Relaxed structures from a DFT study of In on Si's site in HfSiO4 (I41/amd)

They can include metastable forms and reference structures, such as a clean host or a free molecule. Learned potentials proposed many of the starting structures, and made any amorphous part.

A periodic cell (Hf42InO168Si41, charge -1), relaxed in r2SCAN:
252
Lattice="-13.1625 0 5.9708 -6.5812 -13.1625 0 3.2906 3.2906 14.927" pbc="T T T"
O -4.499 -8.189 0.313
Si -3.288 -4.936 0.746
O -6.575 -12.86 0.832
O -6.582 -10.173 0.828
O -9.839 -12.734 1.832
O -3.29 -6.153 1.825
O -3.288 -3.718 1.825
In -6.594 -11.515 2.238
Si -6.579 -4.926 2.235
Hf -3.274 -1.633 2.24
O -7.798 -8.262 2.647
O -5.366 -8.259 2.646
O -1.214 -1.61 2.647
O -5.355 -1.64 2.653
O -11.97 -11.517 3.33
O -7.794 -4.931 3.317
O -5.363 -4.927 3.314
O -7.93 -11.519 3.651
Si -6.582 -8.236 3.727
Hf -9.868 -4.941 3.728
Hf -3.29 -4.935 3.725
Si -6.571 -1.642 3.733
Hf -9.894 -11.517 3.828
O -3.301 -7.003 4.148
O -9.854 -2.869 4.134
O -3.28 -2.866 4.148
O -9.909 -9.434 4.167
O -9.862 -7.007 4.152
O -3.327 -0.437 4.165
O -13.167 -9.45 4.815
O -6.584 -9.421 4.848
O -13.159 -7.022 4.81
O -6.582 -7.002 4.792
O -6.575 -2.861 4.808
O 0.001 -0.451 4.849
O -6.581 -0.429 4.817
Hf -13.183 -11.52 5.231
Si -9.88 -8.218 5.237
Hf -13.161 -4.958 5.229
Hf -6.583 -4.937 5.217
Si -9.862 -1.652 5.214
Si -3.296 -1.654 5.234
Hf -6.586 -11.516 5.314
O -17.653 -11.515 5.598
O -11.087 -4.94 5.636
O -8.656 -4.932 5.637
O -4.51 -4.931 5.632
O -2.073 -4.933 5.632
O -15.238 -11.518 5.657
O -11.125 -11.514 5.681
O -8.682 -11.512 5.804
O -15.234 -8.235 6.299
O -11.095 -8.215 6.318
O -8.666 -8.223 6.32
O -4.502 -8.225 6.315
O -11.077 -1.683 6.284
O -4.512 -1.657 6.314
O -8.65 -1.637 6.298
O -2.082 -1.644 6.316
Hf -13.159 -1.662 6.629
Si -16.472 -11.516 6.723
Hf -13.167 -8.236 6.723
Hf -6.585 -8.227 6.713
Si -9.873 -4.93 6.717
Si -3.291 -4.933 6.707
Hf -6.585 -1.646 6.721
Si -9.93 -11.511 6.789
O -13.168 -10.303 7.144
O -13.165 -6.171 7.133
O -6.591 -6.153 7.118
O -13.162 -3.744 7.124
O -6.593 -3.719 7.122
O -6.586 0.426 7.143
O -6.589 -10.285 7.173
O -0.007 0.416 7.172
O -16.494 -10.299 7.801
O -9.876 -6.145 7.799
O -3.29 -6.149 7.784
O -9.873 -3.714 7.797
O -3.293 -3.716 7.788
O -9.913 0.43 7.801
O -9.941 -10.289 7.857
O -3.359 0.429 7.854
Si -13.165 -11.52 8.222
Hf -16.468 -8.237 8.208
Hf -9.877 -8.219 8.227
Hf -3.289 -8.224 8.212
Si -13.164 -4.949 8.206
Si -6.591 -4.937 8.197
Hf -9.885 -1.631 8.208
Hf -3.295 -1.638 8.219
Si -0.004 1.647 8.231
O -14.387 -8.231 8.624
O -11.952 -8.224 8.634
O -7.803 -8.219 8.628
O -5.365 -8.22 8.624
O -11.946 -1.614 8.617
O -7.805 -1.644 8.62
O -5.373 -1.648 8.627
O -1.217 -1.649 8.623
O -14.372 -11.518 9.302
O -11.952 -11.515 9.31
O -14.38 -4.946 9.286
O -11.948 -4.946 9.287
O -7.803 -4.936 9.282
O -5.371 -4.938 9.265
O -1.224 1.646 9.305
O 1.224 1.647 9.288
O -18.409 -11.515 9.616
Hf -9.88 -11.509 9.734
Si -13.173 -8.228 9.706
Si -6.583 -8.225 9.702
Hf -9.875 -4.93 9.7
Hf -3.291 -4.921 9.668
Si -13.161 -1.635 9.698
Si -6.591 -1.643 9.701
Si 0.002 -1.646 9.697
Hf -16.447 -11.516 9.793
O -16.423 -9.432 10.134
O -9.867 -9.433 10.141
O -9.873 -7.002 10.123
O -3.291 -6.998 10.097
O -9.881 -2.865 10.12
O -3.292 -2.843 10.097
O -9.839 -0.437 10.134
O -3.287 -0.419 10.133
O -13.165 -9.44 10.79
O -6.586 -9.443 10.78
O -13.171 -7.01 10.782
O -6.587 -7.006 10.777
O -13.163 -2.87 10.763
O -6.595 -2.86 10.777
O -6.584 -0.43 10.786
O -0.002 -0.431 10.778
Si -16.45 -8.216 11.203
Si -9.869 -8.213 11.208
Si -3.294 -8.219 11.171
Hf -13.163 -4.934 11.188
Hf -6.584 -4.933 11.18
Si -9.867 -1.652 11.204
Si -3.288 -1.641 11.196
Hf -6.572 1.646 11.197
Hf 0.004 1.643 11.19
O -4.512 -4.865 11.546
O -2.068 -4.866 11.547
O -15.205 -11.519 11.644
O -11.089 -4.936 11.607
O -8.658 -4.935 11.604
O -4.502 1.652 11.621
O -2.07 1.65 11.62
O -17.651 -11.52 11.77
O -4.523 -8.217 12.232
O -15.234 -8.212 12.283
O -11.088 -8.214 12.283
O -8.653 -8.214 12.287
O -8.651 -1.657 12.285
O -11.08 -1.648 12.287
O -4.506 -1.642 12.271
O -2.07 -1.644 12.272
Si -3.29 -4.878 12.615
Hf -13.161 -8.224 12.691
Hf -6.58 -8.225 12.692
Si -9.872 -4.939 12.685
Hf -13.162 -1.643 12.683
Hf -6.579 -1.647 12.688
Hf 0.003 -1.647 12.682
Si -3.283 1.653 12.697
Si -9.818 1.643 12.75
O -13.142 -10.298 13.107
O -6.576 -10.307 13.09
O -13.152 -6.151 13.093
O -6.58 -6.145 13.086
O -13.155 -3.717 13.089
O -6.59 -3.718 13.088
O -6.562 0.426 13.105
O -0.006 0.424 13.092
O -3.29 -6.128 13.6
O -3.289 -3.686 13.727
O -16.383 -10.297 13.813
O -9.866 -10.292 13.773
O -9.871 -6.154 13.766
O -9.868 -3.726 13.767
O -9.801 0.419 13.816
O -3.283 0.434 13.77
Hf -3.292 -8.226 14.09
Hf -9.87 -8.223 14.19
Si -13.153 -4.933 14.169
Si -6.588 -4.932 14.17
Hf -9.866 -1.657 14.191
Hf -3.286 -1.631 14.183
Si -6.559 1.645 14.181
Si -0.002 1.64 14.172
O -14.375 -8.22 14.593
O -11.944 -8.224 14.596
O -7.806 -8.225 14.614
O -5.386 -8.228 14.559
O -11.942 -1.652 14.594
O -7.788 -1.663 14.597
O -5.359 -1.649 14.591
O -1.212 -1.639 14.591
O -14.374 -4.933 15.236
O -5.373 -4.902 15.241
O 1.212 1.609 15.243
O -11.941 -4.933 15.253
O -7.8 -4.948 15.255
O -7.77 1.643 15.262
O -5.344 1.643 15.261
O -1.214 1.655 15.256
Hf -3.291 -4.919 15.579
Si -13.162 -8.226 15.674
Si -6.572 -8.228 15.68
Hf -9.867 -4.945 15.672
Si -6.572 -1.658 15.674
Hf -9.854 1.63 15.674
Hf -3.278 1.654 15.681
O -16.455 -9.447 16.086
O -9.88 -9.44 16.095
O -9.882 -7.012 16.093
O -9.866 -2.882 16.086
O -3.288 -2.839 16.077
O -9.868 -0.458 16.086
O -3.286 -0.412 16.091
O -13.159 -9.446 16.748
O -13.161 -7.005 16.747
O -13.155 -2.861 16.746
O -6.568 -0.439 16.749
O -6.547 -7.012 16.76
O -6.574 -2.872 16.756
Si -9.885 -8.226 17.176
Hf -6.568 -4.952 17.168
Hf -13.158 -4.933 17.151
Si -9.868 -1.667 17.168
Hf -6.567 1.64 17.155
O -11.088 1.572 17.534
O -8.642 1.572 17.532
O -11.083 -4.942 17.577
O -8.65 -4.945 17.579
O -4.496 1.648 17.581
O -15.227 -8.22 18.201
O -11.107 -8.227 18.249
O -11.086 -1.667 18.244
O -8.65 -1.669 18.243
Si -9.866 1.585 18.598
Hf -13.172 -8.227 18.661
Si -9.867 -4.947 18.657
O -13.164 -6.145 19.057
O -13.15 -3.716 19.059
O -6.58 2.853 19.058
O -9.868 2.838 19.577
O -9.866 0.39 19.705
Si -13.155 -4.931 20.14
O -11.945 -1.653 20.562

A periodic cell (Hf42InO168Si41, charge +1), relaxed in r2SCAN:
252
Lattice="-13.1625 0 5.9708 -6.5812 -13.1625 0 3.2906 3.2906 14.927" pbc="T T T"
O -4.535 -8.221 0.321
Si -3.306 -4.948 0.744
O -7.089 -12.612 1.674
O -9.973 -12.757 1.774
O -3.319 -6.174 1.819
O -3.316 -3.742 1.833
In -5.793 -10.868 2.125
Si -6.589 -4.904 2.239
Hf -3.319 -1.671 2.241
O -5.399 -8.462 2.619
O -7.818 -8.167 2.612
O -1.246 -1.765 2.71
O -5.383 -1.648 2.653
O -7.7 -11.978 2.938
O -11.928 -11.518 3.314
O -7.803 -4.931 3.32
O -5.375 -4.94 3.318
Hf -9.845 -11.568 3.626
Si -6.626 -8.275 3.703
Hf -9.881 -4.937 3.743
Hf -3.3 -4.944 3.732
Si -6.593 -1.645 3.74
O -9.832 -9.468 4.094
O -9.885 -7.022 4.133
O -3.328 -7.043 4.126
O -3.325 -2.886 4.149
O -3.304 -0.458 4.114
O -9.902 -2.843 4.168
O -6.64 -9.56 4.708
O -13.169 -9.446 4.806
O -6.546 -7.069 4.785
O -13.171 -7.011 4.817
O -6.589 -2.867 4.812
O -6.592 -0.426 4.816
O -0.024 -0.49 4.892
Hf -13.129 -11.518 5.229
Si -9.863 -8.258 5.19
Hf -13.168 -4.916 5.229
Hf -6.589 -4.95 5.209
Si -3.298 -1.66 5.216
Hf -6.437 -11.611 5.297
Si -9.909 -1.631 5.258
O -8.588 -11.549 5.486
O -15.318 -11.499 5.621
O -11.044 -11.525 5.597
O -4.516 -4.955 5.626
O -2.08 -4.954 5.624
O -11.097 -4.933 5.644
O -8.663 -4.948 5.628
O -17.887 -11.567 5.943
O -15.259 -8.268 6.312
O -11.079 -8.261 6.277
O -4.511 -8.271 6.3
O -8.64 -8.241 6.266
O -8.673 -1.651 6.315
O -2.077 -1.672 6.293
O -4.512 -1.637 6.296
O -11.118 -1.605 6.357
Si -9.785 -11.524 6.629
Hf -13.154 -8.226 6.697
Hf -6.579 -8.246 6.709
Si -9.875 -4.943 6.715
Si -3.296 -4.94 6.7
Hf -6.589 -1.655 6.714
Si -16.465 -11.578 6.754
Hf -13.216 -1.651 6.828
O -13.156 -10.308 7.11
O -6.545 -10.312 7.132
O -13.17 -6.152 7.123
O -6.593 -6.17 7.103
O -13.171 -3.713 7.145
O -6.592 -3.735 7.108
O -6.577 0.435 7.113
O 0.048 0.417 7.171
O -9.782 -10.31 7.725
O -3.202 0.434 7.731
O -16.587 -10.341 7.838
O -9.872 -6.169 7.78
O -3.297 -6.151 7.782
O -9.88 -3.73 7.799
O -3.294 -3.715 7.773
O -9.785 0.4 7.852
Si -13.113 -11.518 8.199
Hf -16.434 -8.223 8.213
Hf -9.863 -8.24 8.174
Hf -3.278 -8.215 8.223
Si -6.595 -4.951 8.185
Si -13.173 -4.946 8.213
Hf -9.864 -1.662 8.238
Hf -3.283 -1.628 8.184
Si 0.057 1.651 8.234
O -14.378 -8.251 8.613
O -11.946 -8.244 8.599
O -7.787 -8.234 8.597
O -5.353 -8.226 8.62
O -7.786 -1.654 8.614
O -5.359 -1.624 8.607
O -1.203 -1.647 8.62
O -11.966 -1.613 8.657
O -14.308 -11.504 9.3
O -11.882 -11.516 9.254
O -14.393 -4.959 9.284
O -11.954 -4.952 9.285
O -7.808 -4.944 9.27
O -5.375 -4.943 9.252
O -1.168 1.654 9.295
O 1.268 1.663 9.32
O -18.303 -11.758 9.658
Hf -9.818 -11.51 9.653
Si -13.153 -8.244 9.691
Si -6.578 -8.223 9.689
Hf -9.882 -4.955 9.697
Hf -3.296 -4.896 9.655
Si -13.18 -1.667 9.743
Si -6.57 -1.633 9.694
Si 0.009 -1.635 9.708
Hf -16.308 -11.579 9.874
O -16.408 -9.472 10.138
O -9.867 -9.447 10.077
O -9.881 -7.022 10.091
O -3.259 -6.968 10.114
O -9.882 -2.887 10.128
O -3.293 -2.821 10.08
O -3.277 -0.398 10.081
O -9.781 -0.475 10.169
O -13.147 -9.456 10.778
O -6.58 -9.434 10.778
O -13.167 -7.026 10.766
O -6.593 -7.001 10.76
O -13.137 -2.898 10.8
O -6.581 -2.85 10.764
O -6.57 -0.417 10.778
O 0.02 -0.417 10.786
Si -16.452 -8.247 11.2
Si -9.886 -8.236 11.167
Si -3.26 -8.179 11.194
Hf -13.162 -4.955 11.192
Hf -6.599 -4.92 11.161
Si -9.854 -1.692 11.232
Si -3.287 -1.609 11.168
Hf -6.503 1.645 11.207
Hf 0.024 1.653 11.216
O -4.524 -4.84 11.529
O -2.067 -4.821 11.532
O -11.094 -4.951 11.603
O -8.667 -4.942 11.596
O -4.471 1.662 11.593
O -2.048 1.661 11.596
O -15.149 -11.532 11.686
O 2.088 1.728 11.684
O -17.576 -11.52 11.808
O -8.671 -8.228 12.247
O -4.511 -8.176 12.238
O -15.236 -8.218 12.28
O -11.096 -8.237 12.253
O -11.073 -1.654 12.305
O -8.64 -1.677 12.307
O -4.503 -1.602 12.252
O -2.071 -1.605 12.251
Si -3.296 -4.816 12.577
Hf -13.16 -8.234 12.681
Hf -6.621 -8.222 12.655
Si -9.879 -4.937 12.683
Hf -13.155 -1.678 12.711
Hf -6.574 -1.637 12.688
Hf -0.001 -1.643 12.69
Si -3.261 1.673 12.675
Si -9.754 1.642 12.812
O -13.138 -10.299 13.121
O -6.603 -10.303 13.106
O -13.154 -6.168 13.091
O -6.584 -6.14 13.073
O -13.155 -3.737 13.1
O -6.622 -3.704 13.064
O -6.55 0.433 13.123
O 0.016 0.428 13.109
O -3.278 -6.06 13.578
O -3.307 -3.635 13.7
O -9.86 -10.282 13.76
O -9.886 -6.154 13.76
O -9.876 -3.726 13.773
O -3.282 0.459 13.757
O -16.343 -10.288 13.855
O -9.767 0.419 13.863
Hf -3.414 -8.072 14.096
Si -6.628 -4.915 14.142
Hf -9.88 -8.216 14.166
Si -13.157 -4.953 14.172
Hf -9.855 -1.65 14.212
Hf -3.292 -1.576 14.163
Si -6.563 1.649 14.206
Si -0.007 1.643 14.189
O -5.435 -8.277 14.503
O -14.37 -8.218 14.596
O -11.94 -8.223 14.588
O -7.83 -8.197 14.565
O -11.93 -1.649 14.611
O -7.787 -1.641 14.611
O -5.356 -1.637 14.598
O -1.224 -1.644 14.582
O -14.377 -4.943 15.237
O -7.822 -4.945 15.245
O -5.413 -4.824 15.206
O -11.949 -4.942 15.261
O -1.231 1.623 15.257
O 1.193 1.635 15.295
O -7.766 1.652 15.315
O -5.347 1.655 15.28
Hf -3.359 -4.813 15.519
Si -6.604 -8.242 15.631
Si -13.151 -8.222 15.667
O -3.654 -6.793 15.731
Hf -9.88 -4.933 15.674
Si -6.572 -1.633 15.684
Hf -3.292 1.669 15.677
Hf -9.836 1.666 15.758
O -16.425 -9.406 16.113
O -9.875 -9.434 16.086
O -9.875 -7 16.089
O -9.869 -2.853 16.104
O -3.276 -2.817 16.079
O -9.869 -0.409 16.143
O -3.3 -0.396 16.09
O -6.552 -7.025 16.711
O -13.143 -9.428 16.766
O -13.149 -7.007 16.751
O -13.153 -2.851 16.758
O -6.593 -2.847 16.765
O -6.575 -0.419 16.773
Hf -13.164 -4.918 17.149
Hf -6.589 -4.928 17.14
Si -9.856 -8.218 17.161
Si -9.874 -1.64 17.191
Hf -6.582 1.647 17.199
O -11.097 -4.935 17.584
O -8.659 -4.938 17.577
O -4.525 1.665 17.601
O -8.659 1.728 17.666
O -15.228 -8.198 18.282
O -11.069 -8.219 18.253
O -11.089 -1.643 18.272
O -8.662 -1.638 18.273
Hf -13.13 -8.222 18.615
Si -9.875 -4.932 18.656
Si -9.875 1.735 18.764
O -13.215 -6.173 19.076
O -13.162 -3.729 19.072
O -6.614 2.896 19.118
O -9.881 0.478 19.796
O -9.907 2.933 19.906
Si -13.183 -4.949 20.148
O -11.952 -1.654 20.577

A periodic cell (Hf42InO168Si41, charge +3), relaxed in r2SCAN:
252
Lattice="-13.1625 0 5.9708 -6.5812 -13.1625 0 3.2906 3.2906 14.927" pbc="T T T"
O -4.562 -8.318 0.372
Si -3.291 -4.926 0.746
O -7.048 -10.344 0.96
O -9.938 -12.731 1.835
O -3.311 -6.154 1.824
O -3.274 -3.719 1.833
O -7.434 -11.794 2.021
In -5.35 -10.465 2.035
Hf -3.308 -1.643 2.239
Si -6.578 -4.88 2.253
O -5.404 -8.388 2.642
O -7.814 -8.179 2.618
O -1.184 -1.571 2.615
O -5.367 -1.64 2.661
O -7.816 -11.547 3.249
O -11.988 -11.509 3.335
O -7.793 -4.922 3.323
O -5.355 -4.919 3.316
Hf -9.986 -11.515 3.725
Si -6.649 -8.232 3.747
Hf -9.87 -4.936 3.742
Si -6.583 -1.641 3.742
Hf -3.29 -4.915 3.752
O -9.869 -9.448 4.12
O -9.881 -7.018 4.14
O -3.3 -7.029 4.131
O -3.266 -2.847 4.135
O -3.285 -0.421 4.138
O -9.871 -2.85 4.156
O -13.189 -9.473 4.817
O -6.625 -9.496 4.757
O -13.168 -7.051 4.817
O -6.557 -7.018 4.793
O -6.575 -2.86 4.817
O -6.58 -0.423 4.82
O -0.018 -0.423 4.835
Si -9.862 -8.238 5.215
Hf -13.162 -4.999 5.207
Hf -6.581 -4.93 5.231
Si -9.876 -1.642 5.241
Si -3.276 -1.637 5.226
Hf -13.166 -11.537 5.25
Hf -6.445 -11.548 5.28
O -8.617 -11.523 5.541
O -15.314 -11.558 5.583
O -11.074 -11.517 5.636
O -11.095 -4.947 5.646
O -8.657 -4.946 5.635
O -4.502 -4.93 5.629
O -2.077 -4.933 5.628
O -17.906 -11.553 6.049
O -11.08 -8.26 6.291
O -4.512 -8.259 6.296
O -15.265 -8.235 6.324
O -8.636 -8.233 6.282
O -11.093 -1.655 6.329
O -8.654 -1.652 6.314
O -2.061 -1.652 6.303
O -4.499 -1.641 6.296
Si -16.405 -11.632 6.746
Si -9.802 -11.525 6.675
Hf -13.137 -8.261 6.703
Hf -6.571 -8.232 6.734
Si -9.871 -4.957 6.717
Si -3.288 -4.934 6.715
Hf -6.569 -1.66 6.727
Hf -13.151 -1.844 6.754
O -13.189 -10.326 7.131
O -6.533 -10.31 7.139
O -13.163 -6.206 7.127
O -6.578 -6.162 7.12
O -13.165 -3.794 7.143
O -6.581 -3.732 7.125
O -6.594 0.425 7.131
O 0.047 0.424 7.154
O -16.402 -10.33 7.791
O -9.803 -10.311 7.76
O -9.867 -6.178 7.788
O -3.293 -6.154 7.786
O -9.878 -3.741 7.799
O -3.289 -3.717 7.794
O -3.228 0.426 7.761
O -9.758 0.381 7.863
Si -13.126 -11.534 8.226
Hf -16.335 -8.15 8.234
Hf -9.849 -8.247 8.201
Hf -3.277 -8.224 8.207
Si -13.163 -5.02 8.228
Si -6.582 -4.948 8.207
Hf -9.835 -1.691 8.236
Hf -3.273 -1.641 8.204
Si 0.055 1.643 8.235
O -11.926 -8.262 8.61
O -14.343 -8.237 8.628
O -7.775 -8.237 8.611
O -5.348 -8.228 8.63
O -7.777 -1.671 8.631
O -1.2 -1.652 8.629
O -11.952 -1.596 8.598
O -5.349 -1.636 8.618
O -14.318 -11.524 9.332
O -11.89 -11.526 9.271
O -14.388 -4.977 9.284
O -11.944 -4.973 9.287
O -7.799 -4.946 9.285
O -5.367 -4.943 9.283
O -1.172 1.64 9.296
O 1.263 1.646 9.325
O -18.355 -11.661 9.547
Si -13.118 -8.245 9.713
Si -6.568 -8.232 9.705
Hf -9.869 -4.971 9.703
Hf -3.298 -4.919 9.683
Si -13.152 -1.615 9.709
Si -6.557 -1.649 9.71
Si 0.011 -1.65 9.717
Hf -3.239 1.641 9.678
Hf -16.321 -11.621 9.9
O -16.435 -9.462 10.104
O -9.857 -9.457 10.098
O -9.872 -7.031 10.104
O -3.255 -6.989 10.11
O -9.883 -2.9 10.122
O -3.288 -2.854 10.117
O -3.273 -0.422 10.101
O -9.815 -0.492 10.168
O -13.157 -2.862 10.748
O -13.14 -9.46 10.788
O -6.576 -9.446 10.789
O -13.149 -7.021 10.777
O -6.589 -7.015 10.783
O -6.564 -2.866 10.783
O -6.564 -0.433 10.792
O 0.022 -0.437 10.802
Si -16.455 -8.25 11.194
Si -9.882 -8.245 11.182
Si -3.26 -8.202 11.173
Hf -13.158 -4.942 11.198
Hf -6.592 -4.938 11.184
Si -9.86 -1.713 11.235
Si -3.284 -1.631 11.188
Hf -6.502 1.636 11.223
Hf 0.025 1.637 11.212
O -8.662 -4.951 11.607
O -11.093 -4.945 11.604
O -4.52 -4.917 11.6
O -2.08 -4.915 11.608
O -2.042 1.647 11.603
O -4.467 1.651 11.603
O -15.162 -11.55 11.691
O 2.093 1.703 11.687
O -17.579 -11.542 11.757
O -4.503 -8.199 12.237
O -15.237 -8.237 12.268
O -11.092 -8.241 12.266
O -8.671 -8.235 12.266
O -11.085 -1.666 12.297
O -8.645 -1.691 12.306
O -4.497 -1.62 12.275
O -2.072 -1.628 12.277
Hf -13.162 -8.234 12.685
Hf -6.634 -8.245 12.664
Si -9.881 -4.943 12.686
Si -3.304 -4.887 12.66
Hf -13.156 -1.66 12.708
Hf 0 -1.661 12.699
Hf -6.576 -1.649 12.696
Si -3.254 1.67 12.681
Si -9.776 1.629 12.804
O -13.139 -10.307 13.121
O -6.596 -10.316 13.101
O -13.169 -6.157 13.095
O -6.587 -6.169 13.107
O -13.164 -3.727 13.089
O -6.614 -3.723 13.085
O -6.546 0.421 13.127
O 0.021 0.411 13.12
O -16.373 -10.301 13.841
O -9.849 -10.287 13.768
O -9.886 -6.158 13.764
O -3.31 -6.099 13.759
O -9.879 -3.732 13.774
O -3.315 -3.675 13.758
O -3.268 0.458 13.766
O -9.792 0.408 13.856
Hf -3.403 -8.164 14.023
Hf -9.881 -8.219 14.17
Si -13.173 -4.94 14.175
Si -6.641 -4.934 14.158
Hf -9.861 -1.661 14.213
Hf -3.287 -1.569 14.158
Si -6.561 1.641 14.204
Si 0.013 1.636 14.187
O -5.406 -8.341 14.534
O -14.374 -8.223 14.584
O -11.94 -8.226 14.586
O -7.817 -8.216 14.585
O -11.933 -1.657 14.613
O -7.785 -1.652 14.61
O -5.348 -1.653 14.608
O -1.221 -1.641 14.602
O -5.418 -4.874 15.233
O -14.385 -4.932 15.26
O -11.963 -4.935 15.263
O -7.831 -4.945 15.263
O -7.767 1.636 15.308
O -5.345 1.646 15.282
O -1.201 1.639 15.272
O 1.236 1.644 15.273
Hf -3.423 -4.753 15.598
Si -13.159 -8.227 15.652
Si -6.598 -8.243 15.657
Hf -9.904 -4.941 15.664
Si -6.571 -1.645 15.684
Hf -9.84 1.647 15.745
Hf -3.285 1.673 15.675
O -16.415 -9.432 16.107
O -9.87 -9.437 16.089
O -9.884 -7.004 16.087
O -9.87 -2.872 16.099
O -3.272 -2.818 16.1
O -9.865 -0.425 16.146
O -3.289 -0.395 16.087
O -13.162 -7.016 16.746
O -6.576 -7.015 16.73
O -13.154 -9.435 16.752
O -13.163 -2.865 16.775
O -6.582 -2.862 16.765
O -6.574 -0.432 16.772
Si -9.889 -8.219 17.151
Hf -13.182 -4.927 17.162
Hf -6.635 -4.928 17.16
Si -9.871 -1.662 17.186
Hf -6.575 1.633 17.183
O -11.122 -4.957 17.592
O -8.68 -4.959 17.585
O -4.514 1.666 17.601
O -8.646 1.7 17.658
O -11.096 -8.23 18.237
O -15.24 -8.209 18.291
O -11.083 -1.683 18.272
O -8.657 -1.674 18.269
Hf -13.116 -8.235 18.572
Si -9.9 -4.969 18.657
Si -9.861 1.688 18.743
O -13.214 -6.21 19.106
O -13.206 -3.755 19.105
O -6.619 2.896 19.115
O -9.861 0.419 19.773
O -9.871 2.882 19.908
Si -13.207 -4.981 20.173
O -11.939 -1.664 20.579
